Relaxed structures: Zr3Ni8Al

One point defect at a time was put into Zr3Ni8Al: Ni vacancy (site 1 of 4); Zr vacancy (next to 3 Al, 12 Ni and 1 Zr). The perfect cell has 36 atoms. Its lattice was held, and the atoms relaxed.

A neutral Ni vacancy (site 1 of 4) in Zr3Ni8Al (Cm), 36-atom cell, relaxed in r2SCAN (doubtful: the result may have an error that comes from the set-up or the analysis):
35
Lattice="7.241 4.1806 0.0002 7.2411 -4.1808 0.0001 -2.4138 -1.3936 -7.8933" pbc="T T T"
Zr 7.238 -1.915 -7.79
Zr -1.974 -1.14 -7.768
Zr 1.961 -1.135 -7.79
Ni 4.824 0.019 -7.554
Ni 9.669 -0.012 -7.554
Al 4.419 -2.551 -7.29
Al 7.242 0.922 -7.29
Al 2.806 1.62 -7.237
Ni 2.388 -2.786 -5.608
Ni 3.612 -0.663 -5.589
Ni 6.023 -0.72 -5.608
Ni 8.473 -0.721 -5.589
Ni 10.873 -0.673 -5.576
Ni 4.854 1.391 -5.576
Ni 7.264 -2.836 -5.455
Ni -1.149 -0.663 -5.466
Ni 1.176 -0.653 -5.455
Zr 4.82 -2.779 -4.347
Zr 7.244 1.382 -4.347
Zr 2.43 1.403 -4.246
Ni 2.446 -1.409 -3.593
Ni 7.244 -1.358 -3.593
Ni 4.804 2.774 -3.585
Zr 4.888 -0.04 -2.961
Zr 9.651 0.072 -2.961
Zr -0.069 -0.04 -2.89
Ni 3.635 -2.089 -1.605
Ni 6.026 -2.11 -1.628
Ni 8.439 -2.089 -1.634
Ni 2.41 -0.008 -1.634
Ni 7.25 0.012 -1.605
Ni 12.041 0.001 -1.61
Ni 3.614 2.086 -1.622
Ni 6.022 2.066 -1.61
Ni 8.427 2.093 -1.628

A neutral Ni vacancy (site 1 of 4) in Zr3Ni8Al (Cm), 36-atom cell, relaxed in PBEsol (doubtful: the result may have an error that comes from the set-up or the analysis):
35
Lattice="7.2066 4.1608 0.0001 7.2069 -4.1612 0.0001 -2.4023 -1.387 -7.8557" pbc="T T T"
Zr 7.207 -1.8 -7.802
Zr -2.055 -1.187 -7.778
Zr 2.045 -1.181 -7.802
Ni 4.802 0.013 -7.506
Ni 9.62 -0.009 -7.506
Al 4.469 -2.579 -7.213
Al 7.208 0.998 -7.213
Al 2.725 1.573 -7.163
Ni 2.385 -2.772 -5.564
Ni 5.999 -0.709 -5.564
Ni 7.227 -2.815 -5.482
Ni -1.154 -0.666 -5.485
Ni 1.176 -0.656 -5.482
Ni 3.6 -0.668 -5.548
Ni 8.428 -0.71 -5.548
Ni 10.817 -0.676 -5.539
Ni 4.823 1.384 -5.539
Zr 4.809 -2.773 -4.298
Zr 7.21 1.39 -4.298
Zr 2.405 1.389 -4.214
Ni 2.421 -1.393 -3.571
Ni 7.211 -1.368 -3.571
Ni 4.79 2.765 -3.564
Zr 4.857 -0.035 -2.975
Zr 9.606 0.063 -2.975
Zr -0.059 -0.034 -2.909
Ni 3.611 -2.079 -1.595
Ni 5.999 -2.096 -1.611
Ni 8.405 -2.083 -1.612
Ni 2.399 -0.002 -1.612
Ni 7.212 0.005 -1.595
Ni 11.99 -0.001 -1.596
Ni 3.594 2.075 -1.608
Ni 5.994 2.062 -1.596
Ni 8.392 2.082 -1.611

A neutral Zr vacancy (next to 3 Al, 12 Ni and 1 Zr) in Zr3Ni8Al (Cm), 36-atom cell, relaxed in r2SCAN:
35
Lattice="7.241 4.1806 0.0002 7.2411 -4.1808 0.0001 -2.4138 -1.3936 -7.8933" pbc="T T T"
Zr 2.411 -1.407 -7.792
Zr 7.228 -1.39 -7.792
Ni 0.027 0.015 -7.516
Ni 4.824 -0.021 -7.507
Ni 9.635 0.008 -7.507
Al 4.824 -3.469 -7.372
Al 2.958 1.708 -7.357
Al 6.649 1.731 -7.372
Ni -1.199 -0.692 -5.567
Ni 10.861 -0.705 -5.555
Ni 4.82 1.397 -5.555
Ni 2.462 -2.808 -5.53
Ni 7.214 -2.808 -5.541
Ni 1.175 -0.71 -5.541
Ni 3.629 -0.663 -5.529
Ni 8.482 -0.706 -5.529
Ni 6.04 -0.645 -5.53
Zr 4.878 -2.784 -4.329
Zr 2.339 1.35 -4.327
Zr 7.269 1.436 -4.329
Ni 2.412 -1.394 -3.563
Ni 7.24 -1.395 -3.563
Ni 4.842 2.795 -3.576
Zr 4.828 0.026 -3.006
Zr 9.677 -0.013 -3.006
Zr -0.015 -0.008 -2.631
Ni 3.604 -2.079 -1.582
Ni 5.98 -2.053 -1.623
Ni 8.5 -2.058 -1.625
Ni 2.468 0.029 -1.625
Ni 7.242 -0.02 -1.581
Ni 12.011 0.028 -1.616
Ni 6.03 2.026 -1.616
Ni 8.453 2.025 -1.623
Ni 3.637 2.1 -1.591

A neutral Zr vacancy (next to 3 Al, 12 Ni and 1 Zr) in Zr3Ni8Al (Cm), 36-atom cell, relaxed in PBEsol:
35
Lattice="7.2066 4.1608 0.0001 7.2069 -4.1612 0.0001 -2.4023 -1.387 -7.8557" pbc="T T T"
Zr 2.399 -1.397 -7.764
Zr 7.197 -1.385 -7.764
Ni 0.038 0.022 -7.48
Ni 4.802 -0.036 -7.473
Ni 9.577 0.015 -7.473
Al 4.802 -3.463 -7.329
Al 2.964 1.711 -7.319
Al 6.609 1.729 -7.329
Ni 2.444 -2.792 -5.502
Ni 7.183 -2.792 -5.51
Ni -1.191 -0.687 -5.531
Ni 1.174 -0.705 -5.51
Ni 3.611 -0.665 -5.501
Ni 8.436 -0.701 -5.501
Ni 10.807 -0.7 -5.523
Ni 6.011 -0.649 -5.502
Ni 4.798 1.387 -5.523
Zr 4.851 -2.773 -4.296
Zr 2.334 1.348 -4.296
Zr 7.231 1.426 -4.296
Ni 4.817 2.781 -3.558
Ni 2.4 -1.387 -3.545
Ni 7.206 -1.389 -3.545
Zr 4.805 0.021 -2.997
Zr 9.628 -0.011 -2.997
Zr -0.012 -0.007 -2.64
Ni 3.586 -2.07 -1.58
Ni 5.952 -2.045 -1.619
Ni 8.459 -2.049 -1.621
Ni 2.455 0.029 -1.621
Ni 7.208 -0.021 -1.58
Ni 11.955 0.028 -1.614
Ni 6.001 2.017 -1.615
Ni 8.412 2.016 -1.619
Ni 3.62 2.09 -1.591
